Relaxed structures: Li3Ag

One point defect at a time was put into Li3Ag: Ag vacancy; Li-on-Ag antisite; Ag-on-Li antisite (next to 8 Li). The perfect cell has 32 atoms. Its lattice was held, and the atoms relaxed.

Li3Ag (Fm-3m), relaxed in r2SCAN (VASP) (doubtful):
{"group": "Fm-3m", "cell": {"a": 6.409}, "sites": [["Ag", "4a", 0, 0, 0], ["Li", "4b", 0, 0, 0.5], ["Li", "8c", 0.25, 0.25, 0.25]]}

A neutral Ag vacancy in Li3Ag (Fm-3m), 32-atom cell, relaxed in r2SCAN (VASP) (doubtful):
{"group": "Fm-3m", "cell": {"a": 12.818}, "sites": [["Ag", "4b", 0, 0, 0.5], ["Ag", "24d", 0, 0.25, 0.25], ["Li", "8c", 0.25, 0.25, 0.25], ["Li", "24e", 0, 0, 0.264], ["Li", "32f", 0.1232, 0.1232, 0.1232], ["Li", "32f", 0.1273, 0.1273, 0.3727]]}

A neutral Ag vacancy in Li3Ag (Fm-3m), 32-atom cell, relaxed in PBEsol (VASP):
{"group": "Fm-3m", "cell": {"a": 12.736}, "sites": [["Ag", "4b", 0, 0, 0.5], ["Ag", "24d", 0, 0.25, 0.25], ["Li", "8c", 0.25, 0.25, 0.25], ["Li", "24e", 0, 0, 0.2648], ["Li", "32f", 0.1225, 0.1225, 0.1225], ["Li", "32f", 0.1278, 0.1278, 0.3722]]}

A neutral Li-on-Ag antisite in Li3Ag (Fm-3m), 32-atom cell, relaxed in r2SCAN (VASP) (doubtful):
{"group": "Fm-3m", "cell": {"a": 12.818}, "sites": [["Ag", "4b", 0, 0, 0.5], ["Ag", "24d", 0, 0.25, 0.25], ["Li", "4a", 0, 0, 0], ["Li", "8c", 0.25, 0.25, 0.25], ["Li", "24e", 0, 0, 0.2555], ["Li", "32f", 0.1259, 0.1259, 0.3741], ["Li", "32f", 0.1286, 0.1286, 0.1286]]}

A neutral Li-on-Ag antisite in Li3Ag (Fm-3m), 32-atom cell, relaxed in PBEsol (VASP):
{"group": "Fm-3m", "cell": {"a": 12.736}, "sites": [["Ag", "4b", 0, 0, 0.5], ["Ag", "24d", 0, 0.25, 0.25], ["Li", "4a", 0, 0, 0], ["Li", "8c", 0.25, 0.25, 0.25], ["Li", "24e", 0, 0, 0.2549], ["Li", "32f", 0.1253, 0.1253, 0.3747], ["Li", "32f", 0.1286, 0.1286, 0.1286]]}

A neutral Ag-on-Li antisite (next to 8 Li) in Li3Ag (Fm-3m), 32-atom cell, relaxed in r2SCAN (VASP) (doubtful):
{"group": "Fm-3m", "cell": {"a": 12.818}, "sites": [["Ag", "4b", 0, 0, 0.5], ["Ag", "8c", 0.25, 0.25, 0.25], ["Ag", "24e", 0, 0, 0.2498], ["Li", "4a", 0, 0, 0], ["Li", "24d", 0, 0.25, 0.25], ["Li", "32f", 0.1226, 0.1226, 0.3774], ["Li", "32f", 0.1254, 0.1254, 0.1254]]}

A neutral Ag-on-Li antisite (next to 8 Li) in Li3Ag (Fm-3m), 32-atom cell, relaxed in PBEsol (VASP):
{"group": "Fm-3m", "cell": {"a": 12.736}, "sites": [["Ag", "4b", 0, 0, 0.5], ["Ag", "8c", 0.25, 0.25, 0.25], ["Ag", "24e", 0, 0, 0.2503], ["Li", "4a", 0, 0, 0], ["Li", "24d", 0, 0.25, 0.25], ["Li", "32f", 0.1224, 0.1224, 0.3776], ["Li", "32f", 0.125, 0.125, 0.125]]}
